Cubic TiRuRhGe from first principles

TiRuRhGe was derived from MnRuRhGe (F-43m) by replacing Mn by Ti.

Method
The geometry is from PBEsol (our DFT code, 420 eV cutoff) under symmetry constraints. Values from the hybrid HSE06 (our DFT code), the machine-learned potential MACE-MPA-0 and r2SCAN (GPAW) follow a separate relaxation.

Computing times, on virtual CPUs of a shared AMD EPYC server
Method | k-points | One run
PBEsol (our DFT code) | 11×11×11 | 28 s on 1 CPU
r2SCAN (GPAW) | 11×11×11 | not given
HSE06 (our DFT code) | 9×9×9 | 32 s on 4 CPUs
HSE12 (our DFT code) | 9×9×9 | 37 s on 4 CPUs
RPA@PBEsol (VASP) | n/a | not given
MACE-MPA-0 | n/a | under 1 s on 1 CPU
One run is the wall time to compute the 4-atom cell from scratch, at fixed geometry with those k-points, plus any analysis of its bands, orbitals and charges, which differs between methods. The RPA's time for a cell covers about twenty starts of its program, on the primitive cell and several k-meshes, which count as one run.

A machine-learned potential finds that this structure, once disturbed, distorts and gains at least 49 meV per atom. The Fermi velocity is from interpolated bands, which at times puts it 10 to 20% too low. HSE06 tends to make a metal's bands too wide and its moments too large, so a GGA is often nearer to measurement. The density of states is a broadened average over interpolated bands, and can be 20% or more from the value at the Fermi level itself.

Structure
data_TiRuRhGe
_symmetry_space_group_name_H-M 'F-43m'
_symmetry_Int_Tables_number 216
_cell_length_a 6.044
_cell_length_b 6.044
_cell_length_c 6.044
_cell_angle_alpha 90
_cell_angle_beta 90
_cell_angle_gamma 90
loop_
_atom_site_label
_atom_site_fract_x
_atom_site_fract_y
_atom_site_fract_z
Ti1 0 0 0
Ge1 0 0 0.5
Ru1 0.25 0.25 0.25
Rh1 0.25 0.25 0.75

Properties
Property | PBEsol | HSE06 | MACE-MPA-0 | r2SCAN
Formation energy (eV/atom) | −0.662 | −0.851 | −0.662 | −0.682
Volume per atom (Å³) | 13.80 | 13.84 | 14.15 | 14.08
Density of states at E_F (states/eV per atom) | 1.26 | 0.92 | n/a | 1.24
Highest phonon at Γ (cm⁻¹) | 233 | 245 | 216 | 233
Mean Fermi velocity (10⁵ m/s) | 1.8 | 2.2 | n/a | 1.8

It has no band gap in PBEsol, and the states at the Fermi level are mainly Ti d, Rh d and Ru d. It has none in HSE06 or HSE12 either. VdW-DF2 in the program VASP disagrees on the volume per atom, giving 15.42 Å³.

Stability
At 0 K, PBEsol finds it unstable against strain, though vdW-DF2 in the program VASP finds no imaginary vibration at the zone centre. The RPA's numerical error is about 5 meV per atom in a crystal with a clear gap and 15 in one without (40 in a magnetic metal), or at times three times that, so it doesn't resolve smaller differences. In RPA@PBEsol (VASP), at the PBEsol geometry and so with some strain energy, this crystal's formation energy from the elements is −0.657 eV/atom.